Triclinic InSe3 from first principles

The starting structure is a calculated one from the Alexandria database (agm002018271).

How was it computed?
r2SCAN+D3(BJ): meta-GGA DFT (our DFT code), gave the structure
HSE06+D3(BJ): hybrid DFT (our DFT code), relaxed for itself
rVV10: plane-wave DFT (our DFT code), relaxed for itself

Computing times, on virtual CPUs of a shared AMD EPYC server
Method | k-points | One run
r2SCAN+D3(BJ) (our DFT code) | 7×4×3 | 2.3 min on 1 CPU
r2SCAN+D3(BJ) (VASP) | 7×4×3 | not given
rVV10 (our DFT code) | 7×4×3 | 80 s on 1 CPU
HLE17 (VASP) | 7×4×3 | not given
rSCAN (GPAW) | 7×4×3 | not given
M08-HX (VASP) | 4×2×2 | not given
HSE06+D3(BJ) (our DFT code) | 4×3×2 | 2.2 min on 1 CPU
One run is the wall time to compute the 8-atom cell from scratch, at fixed geometry with those k-points, plus any analysis of its bands, orbitals and charges, which differs between methods. Semilocal runs correct the energies, forces and stresses of HSE06+D3(BJ) (our DFT code) for a coarse k-mesh, and a single run's time leaves them out.

HSE06+D3(BJ) (our DFT code): In tests on layered crystals, this functional made a layer's own lattice about 1% too small, and put the layers about 3% too close. The HSE06+D3(BJ) k-mesh is coarse, which can put its gap about 0.05 eV off.

What does the calculation predict?
Property | r2SCAN+D3(BJ) | HSE06+D3(BJ) | rVV10
Band gap (eV) | 0.95 | 1.44 | 0.32
Formation energy (eV/atom) | −0.365 | −0.328 | −0.241
Volume per atom (Å³) | 29.04 | 27.35 | 29.83
Bulk modulus (GPa) | n/a | 24 | 22

In r2SCAN+D3(BJ) the gap is indirect; the valence edge is mainly Se p; the conduction edge is mainly Se p and In s. M08-HX typically makes a semiconductor's gap 2.1 eV too wide. The hybrid M08-HX in the program VASP disagrees on the band gap, giving 3.79 eV.

What is known of its stability?
At 0 K, r2SCAN+D3(BJ) finds no imaginary vibration at the zone centre.

Where are the atoms?
The crystal is triclinic (P1). Its primitive cell in JSON:
{"lattice_angstrom": [[4.0889, -0.0156, -0.0119], [1.49, 6.81, 0.0338], [1.7724, 2.7628, 8.347]], "species": ["Se", "Se", "Se", "Se", "Se", "Se", "In", "In"], "fractional": [[0.0315, 0.6492, 0.2152], [0.0421, 0.0332, 0.7031], [0.2906, 0.4842, 0.6735], [0.3325, 0.1134, 0.3438], [0.3993, 0.2264, 0.0578], [0.8203, 0.7349, 0.7213], [0.0023, 0.0119, 0.9976], [0.4393, 0.7222, 0.3844]]}